Relaxed structures: CuAsS

In CuAsS, one Cu atom in 8 was replaced by Li, Co or Ni. All runs used one cell of 24 atoms, in which the atoms and the lattice relaxed.

Li substituting for Cu in CuAsS (Pnma), 1 in 8, relaxed in PBE:
24
Lattice="0 3.8349 5.4947 0 -3.8349 5.4947 11.4621 0 0" pbc="T T T"
S 7.672 0.959 1.796
As 11.243 0.959 1.904
Li 3.554 0.959 2.523
Cu 7.764 -0.959 3.086
As 0.162 -0.945 3.561
S 3.825 -1.032 3.753
S 9.542 -0.954 4.547
S 9.542 2.872 4.547
As 5.917 -0.968 4.662
As 5.917 2.885 4.662
Cu 2.005 -0.954 5.143
Cu 2.005 2.872 5.143
Cu 9.427 -2.876 5.804
Cu 9.47 0.959 5.842
As 5.619 -2.876 6.297
As 5.604 0.959 6.324
S 1.815 -2.876 6.384
S 1.95 0.959 6.434
S 7.688 0.959 7.299
As 11.325 0.959 7.408
Cu 3.749 0.959 7.869
Cu 7.764 -0.958 8.581
As 0.162 -0.972 9.056
S 3.825 -0.885 9.247

Co substituting for Cu in CuAsS (Pnma), 1 in 8, spin-polarized, relaxed in PBE:
24
Lattice="0.0261 3.8038 5.4423 0.0261 -3.8038 5.4423 11.4359 0 0.0551" pbc="T T T"
S 7.64 0.951 1.857
As 11.293 0.951 1.924
Co 3.658 0.951 2.328
Cu 7.736 -0.948 3.132
As 0.175 -0.945 3.537
S 3.833 -0.873 3.612
S 9.53 -0.952 4.562
S 9.53 2.854 4.562
As 5.894 -0.965 4.683
As 5.894 2.867 4.683
Cu 2.055 -0.927 5.062
Cu 2.055 2.829 5.062
Cu 9.459 0.951 5.847
Cu 9.436 -2.853 5.854
S 2.004 -2.853 6.335
As 5.599 0.951 6.306
As 5.516 -2.853 6.374
S 1.981 0.951 6.394
S 7.682 0.951 7.289
As 11.319 0.951 7.389
Cu 3.746 0.951 7.878
Cu 7.762 -0.954 8.575
As 0.201 -0.957 8.979
S 3.859 -1.028 9.054

Ni substituting for Cu in CuAsS (Pnma), 1 in 8, relaxed in PBE:
24
Lattice="0.0106 3.808 5.4436 0.0106 -3.808 5.4436 11.3943 0 0.0223" pbc="T T T"
S 7.62 0.952 1.822
As 11.272 0.952 1.889
Ni 3.693 0.952 2.355
Cu 7.69 -0.946 3.096
As 0.168 -0.948 3.543
S 3.784 -0.887 3.599
S 9.478 -0.955 4.536
S 9.478 2.859 4.536
As 5.841 -0.973 4.645
As 5.841 2.877 4.645
Cu 2.038 -0.956 5.09
Cu 2.038 2.86 5.09
Cu 9.4 -2.856 5.821
Cu 9.398 0.952 5.81
As 5.547 0.952 6.266
S 2.019 -2.856 6.383
As 5.473 -2.856 6.362
S 1.947 0.952 6.375
S 7.623 0.952 7.259
As 11.253 0.952 7.36
Cu 3.708 0.952 7.863
Cu 7.701 -0.958 8.539
As 0.179 -0.956 8.987
S 3.795 -1.017 9.042

Ni substituting for Cu in CuAsS (Pnma), 1 in 8, relaxed in r2SCAN:
24
Lattice="0.01 3.7548 5.3815 0.01 -3.7548 5.3815 11.3155 0 0.0209" pbc="T T T"
S 7.56 0.939 1.784
As 11.197 0.939 1.868
Ni 3.684 0.939 2.317
Cu 7.624 -0.931 3.073
As 0.163 -0.935 3.504
S 3.763 -0.877 3.571
S 9.416 -0.941 4.471
S 9.416 2.818 4.471
As 5.799 -0.957 4.59
As 5.799 2.834 4.59
Cu 2.008 -0.945 5.017
Cu 2.008 2.822 5.017
Cu 9.352 -2.816 5.769
Cu 9.347 0.939 5.761
As 5.51 0.939 6.194
S 1.999 -2.816 6.324
As 5.438 -2.816 6.288
S 1.927 0.939 6.312
S 7.563 0.939 7.164
As 11.177 0.939 7.276
Cu 3.694 0.939 7.757
Cu 7.634 -0.946 8.454
As 0.173 -0.942 8.885
S 3.773 -1.001 8.952
